Relaxed structures: TiHfCN

One point defect at a time was put into TiHfCN: N vacancy; Hf vacancy; N interstitial. The perfect cell has 28 atoms. Its lattice was held, and the atoms relaxed.

A neutral N interstitial in TiHfCN (R3m), 28-atom cell, relaxed in PBE (VASP):
{"group": "R3", "cell": {"a": 8.345, "c": 15.399}, "sites": [["C", "3a", 0, 0, 0.0357], ["C", "9b", 0.0477, 0.2365, 0.704], ["C", "9b", 0.1455, 0.7126, 0.0345], ["Hf", "3a", 0, 0, 0.2731], ["Hf", "9b", 0.0458, 0.2401, 0.9491], ["Hf", "9b", 0.145, 0.7156, 0.2838], ["N", "3a", 0, 0, 0.1245], ["N", "3a", 0, 0, 0.5296], ["N", "9b", 0.0529, 0.2658, 0.2007], ["N", "9b", 0.1432, 0.7137, 0.5301], ["Ti", "3a", 0, 0, 0.782], ["Ti", "9b", 0.0434, 0.2338, 0.4477], ["Ti", "9b", 0.1263, 0.7178, 0.7817]]}
